Cs2SeI6 (Fm-3m)

This crystal was derived from Cs2PoI6 (Fm-3m) by replacing Po by Se.

r2SCAN: meta-GGA DFT (our DFT code), gave the structure
HSE06: hybrid DFT (our DFT code), at the r2SCAN geometry
PBEsol: plane-wave DFT (our DFT code), relaxed for itself

Computing times, on virtual CPUs of a shared AMD EPYC server
Method | k-points | One run
r2SCAN (our DFT code) | 4×4×4 | 52 s on 1 CPU
PBEsol (our DFT code) | 4×4×4 | 44 s on 1 CPU
r2SCAN+D3(BJ)-ATM (our DFT code) | 4×4×4 | 26 s on 1 CPU
HSE06 (our DFT code) | 2×2×2 | 54 s on 2 CPUs
DD-RSH-CAM (VASP) | 2×2×2 | not given
One run is the wall time to compute the 9-atom cell from scratch, at fixed geometry with those k-points, plus any analysis of its bands, orbitals and charges, which differs between methods. One run of DD-RSH-CAM (VASP) leaves out the run for its permittivity.

Spin-orbit coupling is left out of the properties listed below, though the crystal holds I. The formation energy's elemental references include the I2 molecule.

The crystal is cubic (Fm-3m). Its primitive cell in POSCAR format:
Cs2SeI6
1.0
-4.1267 -5.836 4.1267
4.1267 -5.836 4.1267
0 0 8.2533
I Cs Se
6 2 1
Direct
0.7572 0.2428 0.2428
0.2428 0.7572 0.2428
0.2428 0.7572 0.7572
0.7572 0.2428 0.7572
0.2428 0.2428 0.7572
0.7572 0.7572 0.2428
0.25 0.25 0.25
0.75 0.75 0.75
0 0 0

Se has 6 I at 2.83 Å.

Property | Method and value
Band gap (eV) | r2SCAN gives 1.01, HSE06 gives 1.54, PBEsol gives 0.62
Formation energy (eV/atom) | r2SCAN gives −0.999, PBEsol gives −0.958
Volume per atom (Å³) | r2SCAN gives 44.17, PBEsol gives 40.76
Mean static permittivity | r2SCAN gives 9.5
Bulk modulus (GPa) | PBEsol gives 12
Harmonic-mean electron mass (m_e) | r2SCAN gives 0.276, PBEsol gives 0.205

In r2SCAN the gap is indirect; the valence edge is mainly I p; the conduction edge is mainly I p and Se p. The hybrid DD-RSH-CAM in the program VASP disagrees on the band gap, giving 1.97 eV. N12 in the program VASP disagrees on the formation energy, giving −0.702 eV/atom.

At 0 K, r2SCAN finds no imaginary vibration at the zone centre.